CsRb3TeHI (Imm2)

This crystal was built from Cs4TeHI (I4mm) by replacing 75% of the Cs by Rb in an ordered pattern.

How was it computed?
The geometry is from HSE06 (our DFT code, 420 eV cutoff) under symmetry constraints. Values from r2SCAN (our DFT code) and the machine-learned potential PET-MAD-S 1.6+D3(BJ) follow a separate relaxation.

Computing times, on virtual CPUs of a shared AMD EPYC server
Method | k-points | One run
HSE06 (our DFT code) | 5×5×5 | 67 s on 4 CPUs
r2SCAN (our DFT code) | 5×5×5 | 84 s on 1 CPU
r2SCAN+D3(BJ) (GPAW) | 5×5×5 | not given
rMGGAC (VASP) | 5×5×5 | not given
DD-PBE0 (VASP) | 3×3×3 | not given
PET-MAD-S 1.6+D3(BJ) | n/a | under 1 s on 1 CPU
One run is the wall time to compute the 7-atom cell from scratch, at fixed geometry with those k-points, plus any analysis of its bands, orbitals and charges, which differs between methods. One run of DD-PBE0 (VASP) leaves out the run for its permittivity.

Spin-orbit coupling is left out of the properties listed below, though the crystal holds I and Te. The formation energy's elemental references include the I2 molecule.

Where are the atoms?
The crystal is orthorhombic (Imm2). Its primitive cell in POSCAR format:
CsRb3TeHI
1.0
0 -5.5655 0
-5.6267 0 0
2.8133 -2.7827 -9.7738
H Te I Rb Cs
1 1 1 3 1
Direct
0.2008 0.7992 0.5983
0.5338 0.4662 0.9325
0.8101 0.1899 0.3799
0.9973 0.0027 0.0055
0.3491 0.6509 0.3019
0.6631 0.8369 0.6737
0.1636 0.3364 0.6728

What does the calculation predict?
Property | Method and value
Band gap (eV) | HSE06 gives 2.82, r2SCAN gives 2.54
Formation energy (eV/atom) | HSE06 gives −0.997, r2SCAN gives −1.107, PET-MAD-S 1.6+D3(BJ) gives −1.135
Volume per atom (Å³) | HSE06 gives 43.72, r2SCAN gives 43.12, PET-MAD-S 1.6+D3(BJ) gives 41.17
Bulk modulus (GPa) | PET-MAD-S 1.6+D3(BJ) gives 13

In HSE06 the gap is direct. The hybrid DD-PBE0 in the program VASP disagrees on the band gap, giving 3.89 eV. PBEsol+D3(BJ) in the program GPAW disagrees on the volume per atom, giving 37.97 Å³.

What is known of its stability?
At 0 K, HSE06 finds no imaginary vibration at the zone centre. Its HSE06 energy of mixing from Cs4TeHI and Rb4TeHI in the I4mm structure is +19 meV/atom.